Computed properties of In2Au4SbP (I4/mmm)

This crystal was built from In2Au4SbBi (Fmmm) by replacing Bi by P.

Structure relaxed by PBEsol in the program VASP. Also run on that structure: the hybrid HSE06 (VASP). Relaxed separately: the machine-learned potential PET-OMat-S and r2SCAN (GPAW).

Computing times, on virtual CPUs of a shared Intel Xeon server
Method | k-points | One run
PBEsol (VASP) | 7×7×7 | not given
r2SCAN (GPAW) | 7×7×7 | 2.9 min on 8 CPUs
SCAN+rVV10 (VASP) | 7×7×7 | not given
HSE06 (VASP) | 6×6×6 | not given
PET-OMat-S | n/a | under 1 s on 1 CPU
One run is the wall time to compute the 8-atom cell from scratch, at fixed geometry with those k-points, plus any analysis of its bands, orbitals and charges, which differs between methods. HSE06 (VASP) takes its exact exchange from every second k-point along each axis.

A machine-learned potential finds that this structure, once disturbed, distorts and gains at least 74 meV per atom. The formation energy's elemental references include orthorhombic P. HSE06 tends to make a metal's bands too wide and its moments too large, so a GGA is often nearer to measurement. The density of states is a broadened average over interpolated bands, and can be 20% or more from the value at the Fermi level itself.

The crystal is tetragonal, I4/mmm (No. 139), with a = 5.505 Å, c = 11.087 Å. Its sites are In 4d (0, 1/2, 1/4); Sb 2b (0, 0, 1/2); Au 4c (0, 1/2, 0), 4e (0, 0, 0.2303); P 2a (0, 0, 0).

Property | PBEsol | HSE06 | PET-OMat-S | r2SCAN
Formation energy (eV/atom) | 0.001 | n/a | −0.003 | −0.023
Volume per atom (Å³) | 21.00 | n/a | 22.27 | 21.63
Density of states at E_F (states/eV per atom) | 0.46 | 0.30 | n/a | 0.44
Highest phonon at Γ (cm⁻¹) | 214 | n/a | 234 | n/a

It has no band gap in PBEsol. It has none in HSE06 either. With 10×10×10 k-points in place of 7×7×7, PBEsol gives a density of states at E_F of 0.35 states/eV per atom. Local-orbital AM05 in the program SIESTA disagrees on the formation energy, giving 0.123 eV/atom.

At 0 K, PBEsol finds a vibration that is very soft or unstable.